Relaxed structures: Au3CuSn4

In Au3CuSn4, every Cu atom was replaced by Ni or Ag. Each began in the structure of Au3CuSn4, and the atoms and the lattice relaxed within its symmetry.

Au3AgSn4 (Pmma), held on the lattice of Au3CuSn4, relaxed in PBEsol (VASP):
{"group": "Pmma", "cell": {"a": 5.446, "b": 4.229, "c": 14.966}, "sites": [["Ag", "2c", 0, 0, 0.5], ["Au", "2a", 0, 0, 0], ["Au", "4j", 0, 0.5, 0.7501], ["Sn", "2e", 0.25, 0, 0.3354], ["Sn", "2e", 0.25, 0, 0.8348], ["Sn", "2f", 0.25, 0.5, 0.085], ["Sn", "2f", 0.25, 0.5, 0.5849]]}
